ZrLiPb2 (P4/nmm)

ZrLiPb2 was built from ZrCuSi2 (P4/nmm) by replacing Si by Pb, then replacing Cu by Li.

Structure relaxed by PBEsol in the program VASP. Relaxed separately: the machine-learned potential PET-MAD-S 1.6.

Computing times, on virtual CPUs of a shared server
Method | k-points | One run
PBEsol (VASP) | 9×9×5 | 4.4 min on 2 CPUs
LAK (VASP) | 9×9×5 | 9 min on 4 CPUs
PET-MAD-S 1.6 | n/a | under 1 s on 1 CPU
One run is the wall time to compute the 8-atom cell from scratch, at fixed geometry with those k-points, plus any analysis of its bands, orbitals and charges, which differs between methods.

The density of states is a broadened average over interpolated bands, and can be 20% or more from the value at the Fermi level itself.

The crystal is tetragonal (P4/nmm). Its primitive cell in POSCAR format:
ZrLiPb2
1.0
4.2615 0 0
0 4.2615 0
0 0 9.6949
Pb Li Zr
4 2 2
Direct
0 0.5 0.182
0.5 0 0.818
0.5 0.5 0.5
0 0 0.5
0 0 0
0.5 0.5 0
0.5 0 0.2567
0 0.5 0.7433

Property | Method and value
Formation energy (eV/atom) | PBEsol gives −0.182, PET-MAD-S 1.6 gives −0.240
Volume per atom (Å³) | PBEsol gives 22.01, PET-MAD-S 1.6 gives 22.65
Bulk modulus (GPa) | PET-MAD-S 1.6 gives 58
Density of states at E_F (states/eV per atom) | PBEsol gives 0.54

It has no band gap in PBEsol, and the states at the Fermi level are mainly Zr d and Pb p.

At 0 K, PET-MAD-S 1.6 finds a vibration that is very soft or unstable.